Relaxed structures: RhIn5

In RhIn5, one In atom in 20 (site 1 of 4) was replaced by Zn, Ag or Sn. All runs used one cell of 24 atoms, in which the atoms and the lattice relaxed.

RhIn5 (Pmma), relaxed in r2SCAN:
{"group": "Pmma", "cell": {"a": 8.905, "b": 4.162, "c": 7.343}, "sites": [["In", "2a", 0, 0, 0], ["In", "2e", 0.25, 0, 0.571], ["In", "2f", 0.25, 0.5, 0.9124], ["In", "4j", 0.0596, 0.5, 0.3127], ["Rh", "2e", 0.25, 0, 0.1994]]}

RhIn5 (Pmma), relaxed in PBEsol:
{"group": "Pmma", "cell": {"a": 8.859, "b": 4.097, "c": 7.324}, "sites": [["In", "2a", 0, 0, 0], ["In", "2e", 0.25, 0, 0.5743], ["In", "2f", 0.25, 0.5, 0.9141], ["In", "4j", 0.0588, 0.5, 0.3143], ["Rh", "2e", 0.25, 0, 0.1996]]}

RhIn5 (Pmma), relaxed in HSE06:
{"group": "Pmma", "cell": {"a": 8.906, "b": 4.151, "c": 7.353}, "sites": [["In", "2a", 0, 0, 0], ["In", "2e", 0.25, 0, 0.5718], ["In", "2f", 0.25, 0.5, 0.917], ["In", "4j", 0.0595, 0.5, 0.3127], ["Rh", "2e", 0.25, 0, 0.1991]]}

Zn substituting for In (site 1 of 4) in RhIn5 (Pmma), 1 in 20, relaxed in r2SCAN:
{"group": "C2/m", "cell": {"a": 14.695, "b": 8.19, "c": 8.874, "beta": 90.25}, "sites": [["In", "2b", 0, 0.5, 0], ["In", "2c", 0, 0, 0.5], ["In", "2d", 0, 0.5, 0.5], ["In", "4i", 0.2154, 0.5, 0.7449], ["In", "4i", 0.2166, 0, 0.7602], ["In", "8j", 0.0427, 0.2427, 0.7559], ["In", "8j", 0.154, 0.2422, 0.0545], ["In", "8j", 0.1562, 0.2507, 0.4424], ["Rh", "4i", 0.0967, 0, 0.2465], ["Rh", "4i", 0.099, 0.5, 0.2495], ["Zn", "2a", 0, 0, 0]]}

Zn substituting for In (site 1 of 4) in RhIn5 (Pmma), 1 in 20, relaxed in PBEsol:
{"group": "C2/m", "cell": {"a": 14.661, "b": 8.066, "c": 8.821, "beta": 90.26}, "sites": [["In", "2b", 0, 0.5, 0], ["In", "2c", 0, 0, 0.5], ["In", "2d", 0, 0.5, 0.5], ["In", "4i", 0.2135, 0.5, 0.7474], ["In", "4i", 0.215, 0, 0.7569], ["In", "8j", 0.0421, 0.2428, 0.7562], ["In", "8j", 0.1549, 0.2428, 0.0539], ["In", "8j", 0.1569, 0.25, 0.4429], ["Rh", "4i", 0.0969, 0, 0.2465], ["Rh", "4i", 0.0992, 0.5, 0.2495], ["Zn", "2a", 0, 0, 0]]}

Zn substituting for In (site 1 of 4) in RhIn5 (Pmma), 1 in 20, relaxed in HSE06:
{"group": "C2/m", "cell": {"a": 14.685, "b": 8.193, "c": 8.879, "beta": 90.18}, "sites": [["In", "2b", 0, 0.5, 0], ["In", "2c", 0, 0, 0.5], ["In", "2d", 0, 0.5, 0.5], ["In", "4i", 0.2141, 0.5, 0.7472], ["In", "4i", 0.2158, 0, 0.7587], ["In", "8j", 0.0407, 0.2431, 0.7554], ["In", "8j", 0.154, 0.2426, 0.0553], ["In", "8j", 0.1563, 0.2505, 0.4415], ["Rh", "4i", 0.0974, 0, 0.2474], ["Rh", "4i", 0.099, 0.5, 0.2494], ["Zn", "2a", 0, 0, 0]]}

Ag substituting for In (site 1 of 4) in RhIn5 (Pmma), 1 in 20, relaxed in r2SCAN:
{"group": "C2/m", "cell": {"a": 14.608, "b": 8.126, "c": 9.055, "beta": 90.85}, "sites": [["Ag", "2a", 0, 0, 0], ["In", "2b", 0, 0.5, 0], ["In", "2c", 0, 0, 0.5], ["In", "2d", 0, 0.5, 0.5], ["In", "4i", 0.2092, 0.5, 0.2576], ["In", "4i", 0.2149, 0, 0.2332], ["In", "8j", 0.041, 0.2401, 0.2447], ["In", "8j", 0.1542, 0.2378, 0.9418], ["In", "8j", 0.1579, 0.2534, 0.5588], ["Rh", "4i", 0.0988, 0.5, 0.7527], ["Rh", "4i", 0.1037, 0, 0.7416]]}

Ag substituting for In (site 1 of 4) in RhIn5 (Pmma), 1 in 20, relaxed in PBEsol:
{"group": "C2/m", "cell": {"a": 14.737, "b": 7.859, "c": 9.036, "beta": 90.71}, "sites": [["Ag", "2a", 0, 0, 0], ["In", "2b", 0, 0.5, 0], ["In", "2c", 0, 0, 0.5], ["In", "2d", 0, 0.5, 0.5], ["In", "4i", 0.2099, 0.5, 0.2536], ["In", "4i", 0.2162, 0, 0.2391], ["In", "8j", 0.0414, 0.2395, 0.2436], ["In", "8j", 0.1553, 0.2384, 0.9448], ["In", "8j", 0.1587, 0.2527, 0.5554], ["Rh", "4i", 0.0976, 0.5, 0.7521], ["Rh", "4i", 0.1024, 0, 0.7421]]}

Ag substituting for In (site 1 of 4) in RhIn5 (Pmma), 1 in 20, relaxed in HSE06:
{"group": "C2/m", "cell": {"a": 14.755, "b": 7.984, "c": 9.108, "beta": 90.92}, "sites": [["Ag", "2a", 0, 0, 0], ["In", "2b", 0, 0.5, 0], ["In", "2c", 0, 0, 0.5], ["In", "2d", 0, 0.5, 0.5], ["In", "4i", 0.2099, 0.5, 0.2534], ["In", "4i", 0.2161, 0, 0.2367], ["In", "8j", 0.04, 0.24, 0.2449], ["In", "8j", 0.1548, 0.2381, 0.9424], ["In", "8j", 0.1585, 0.2528, 0.5574], ["Rh", "4i", 0.0978, 0.5, 0.7522], ["Rh", "4i", 0.103, 0, 0.7409]]}

Sn substituting for In (site 1 of 4) in RhIn5 (Pmma), 1 in 20, relaxed in r2SCAN:
{"group": "C2/m", "cell": {"a": 14.718, "b": 8.379, "c": 8.849, "beta": 90.54}, "sites": [["In", "2b", 0, 0.5, 0], ["In", "2c", 0, 0, 0.5], ["In", "2d", 0, 0.5, 0.5], ["In", "4i", 0.2147, 0, 0.7408], ["In", "4i", 0.2159, 0.5, 0.7515], ["In", "8j", 0.0451, 0.2518, 0.7502], ["In", "8j", 0.1559, 0.2488, 0.4401], ["In", "8j", 0.1572, 0.2539, 0.0602], ["Rh", "4i", 0.0985, 0, 0.2479], ["Rh", "4i", 0.0994, 0.5, 0.2514], ["Sn", "2a", 0, 0, 0]]}

Sn substituting for In (site 1 of 4) in RhIn5 (Pmma), 1 in 20, relaxed in PBEsol:
{"group": "C2/m", "cell": {"a": 14.683, "b": 8.26, "c": 8.792, "beta": 90.44}, "sites": [["In", "2b", 0, 0.5, 0], ["In", "2c", 0, 0, 0.5], ["In", "2d", 0, 0.5, 0.5], ["In", "4i", 0.2128, 0, 0.744], ["In", "4i", 0.2141, 0.5, 0.751], ["In", "8j", 0.0438, 0.2519, 0.7498], ["In", "8j", 0.1567, 0.2491, 0.4409], ["In", "8j", 0.1577, 0.2536, 0.0593], ["Rh", "4i", 0.0989, 0, 0.2479], ["Rh", "4i", 0.0997, 0.5, 0.2512], ["Sn", "2a", 0, 0, 0]]}

Sn substituting for In (site 1 of 4) in RhIn5 (Pmma), 1 in 20, relaxed in HSE06:
{"group": "C2/m", "cell": {"a": 14.722, "b": 8.369, "c": 8.842, "beta": 90.51}, "sites": [["In", "2b", 0, 0.5, 0], ["In", "2c", 0, 0, 0.5], ["In", "2d", 0, 0.5, 0.5], ["In", "4i", 0.214, 0, 0.7438], ["In", "4i", 0.2154, 0.5, 0.7507], ["In", "8j", 0.043, 0.2518, 0.7501], ["In", "8j", 0.156, 0.2492, 0.4399], ["In", "8j", 0.1569, 0.2537, 0.0598], ["Rh", "4i", 0.0982, 0, 0.2474], ["Rh", "4i", 0.0994, 0.5, 0.2512], ["Sn", "2a", 0, 0, 0]]}
